Relaxed structures: Mn2Ge

Shear strain was applied to Mn2Ge between [0001] and [11-20]. The strain is the decrease of the right angle between them, in hundredths of a radian. Only the atoms relaxed in the strained cells.

Mn2Ge (P63/mmc), spin-polarized, relaxed in OFR2 (VASP):
{"group": "P6_3/mmc", "cell": {"a": 4.14, "c": 5.013}, "sites": [["Ge", "2d", "1/3", "2/3", 0.75], ["Mn", "2a", 0, 0, 0], ["Mn", "2c", "1/3", "2/3", 0.25]]}

Mn2Ge (P63/mmc), spin-polarized, relaxed in HISS (our DFT code) (doubtful):
{"group": "P6_3/mmc", "cell": {"a": 4.564, "c": 5.845}, "sites": [["Ge", "2d", "1/3", "2/3", 0.75], ["Mn", "2a", 0, 0, 0], ["Mn", "2c", "1/3", "2/3", 0.25]]}

Mn2Ge (P63/mmc), +1.5% shear strain between [0001] and [11-20], spin-polarized, relaxed in r2SCAN (our DFT code):
{"group": "C2/c", "cell": {"a": 4.246, "b": 7.354, "c": 5.284, "beta": 90.86}, "sites": [["Ge", "4e", 0, "1/3", 0.25], ["Mn", "4a", 0, 0, 0], ["Mn", "4e", 0, 0.3333, 0.75]]}

Mn2Ge (P63/mmc), +1.5% shear strain between [0001] and [11-20], spin-polarized, relaxed in PBEsol (our DFT code):
{"group": "C2/c", "cell": {"a": 4.11, "b": 7.119, "c": 4.976, "beta": 90.86}, "sites": [["Ge", "4e", 0, 0.3333, 0.25], ["Mn", "4a", 0, 0, 0], ["Mn", "4e", 0, 0.3333, 0.75]]}

Mn2Ge (P63/mmc), +1.5% shear strain between [0001] and [11-20], spin-polarized, relaxed in r2SCAN+rVV10 (our DFT code):
{"group": "C2/c", "cell": {"a": 4.227, "b": 7.322, "c": 5.254, "beta": 90.86}, "sites": [["Ge", "4e", 0, "1/3", 0.25], ["Mn", "4a", 0, 0, 0], ["Mn", "4e", 0, 0.3333, 0.75]]}

Mn2Ge (P63/mmc), +1.5% shear strain between [0001] and [11-20], spin-polarized, relaxed in HISS (our DFT code) (doubtful):
{"group": "C2/c", "cell": {"a": 4.564, "b": 7.905, "c": 5.845, "beta": 90.86}, "sites": [["Ge", "4e", 0, 0.3333, 0.25], ["Mn", "4a", 0, 0, 0], ["Mn", "4e", 0, 0.3333, 0.75]]}

Mn2Ge (P63/mmc), +3% shear strain between [0001] and [11-20], spin-polarized, relaxed in r2SCAN (our DFT code):
{"group": "C2/c", "cell": {"a": 4.246, "b": 7.354, "c": 5.285, "beta": 91.72}, "sites": [["Ge", "4e", 0, 0.3333, 0.25], ["Mn", "4a", 0, 0, 0], ["Mn", "4e", 0, 0.3332, 0.75]]}

Mn2Ge (P63/mmc), +3% shear strain between [0001] and [11-20], spin-polarized, relaxed in PBEsol (our DFT code):
{"group": "C2/c", "cell": {"a": 4.111, "b": 7.119, "c": 4.976, "beta": 91.72}, "sites": [["Ge", "4e", 0, 0.3333, 0.25], ["Mn", "4a", 0, 0, 0], ["Mn", "4e", 0, 0.3332, 0.75]]}

Mn2Ge (P63/mmc), +3% shear strain between [0001] and [11-20], spin-polarized, relaxed in r2SCAN+rVV10 (our DFT code):
{"group": "C2/c", "cell": {"a": 4.228, "b": 7.322, "c": 5.255, "beta": 91.72}, "sites": [["Ge", "4e", 0, 0.3333, 0.25], ["Mn", "4a", 0, 0, 0], ["Mn", "4e", 0, 0.3333, 0.75]]}

Mn2Ge (P63/mmc), +3% shear strain between [0001] and [11-20], spin-polarized, relaxed in HISS (our DFT code) (doubtful):
{"group": "C2/c", "cell": {"a": 4.565, "b": 7.905, "c": 5.845, "beta": 91.72}, "sites": [["Ge", "4e", 0, 0.3332, 0.25], ["Mn", "4a", 0, 0, 0], ["Mn", "4e", 0, 0.3333, 0.75]]}

Mn2Ge (P63/mmc), +4.5% shear strain between [0001] and [11-20], spin-polarized, relaxed in r2SCAN (our DFT code):
{"group": "C2/c", "cell": {"a": 4.247, "b": 7.354, "c": 5.285, "beta": 92.58}, "sites": [["Ge", "4e", 0, 0.3333, 0.25], ["Mn", "4a", 0, 0, 0], ["Mn", "4e", 0, 0.3332, 0.75]]}

Mn2Ge (P63/mmc), +4.5% shear strain between [0001] and [11-20], spin-polarized, relaxed in PBEsol (our DFT code):
{"group": "C2/c", "cell": {"a": 4.111, "b": 7.119, "c": 4.977, "beta": 92.58}, "sites": [["Ge", "4e", 0, 0.3333, 0.25], ["Mn", "4a", 0, 0, 0], ["Mn", "4e", 0, 0.3331, 0.75]]}

Mn2Ge (P63/mmc), +4.5% shear strain between [0001] and [11-20], spin-polarized, relaxed in OFR2 (VASP):
{"group": "C2/c", "cell": {"a": 4.141, "b": 7.171, "c": 5.014, "beta": 92.58}, "sites": [["Ge", "4e", 0, 0.3332, 0.25], ["Mn", "4a", 0, 0, 0], ["Mn", "4e", 0, 0.3332, 0.75]]}

Mn2Ge (P63/mmc), +4.5% shear strain between [0001] and [11-20], spin-polarized, relaxed in r2SCAN+rVV10 (our DFT code):
{"group": "C2/c", "cell": {"a": 4.228, "b": 7.322, "c": 5.255, "beta": 92.58}, "sites": [["Ge", "4e", 0, 0.3335, 0.25], ["Mn", "4a", 0, 0, 0], ["Mn", "4e", 0, 0.3329, 0.75]]}

Mn2Ge (P63/mmc), +4.5% shear strain between [0001] and [11-20], spin-polarized, relaxed in HISS (our DFT code) (doubtful):
{"group": "C2/c", "cell": {"a": 4.565, "b": 7.905, "c": 5.846, "beta": 92.58}, "sites": [["Ge", "4e", 0, 0.3332, 0.25], ["Mn", "4a", 0, 0, 0], ["Mn", "4e", 0, 0.3332, 0.75]]}

Mn2Ge (P63/mmc), +4.5% shear strain between [0001] and [11-20], spin-polarized, relaxed in HSE06 (our DFT code) (doubtful):
{"group": "C2/c", "cell": {"a": 4.504, "b": 7.799, "c": 5.664, "beta": 92.58}, "sites": [["Ge", "4e", 0, 0.3338, 0.25], ["Mn", "4a", 0, 0, 0], ["Mn", "4e", 0, 0.3324, 0.75]]}
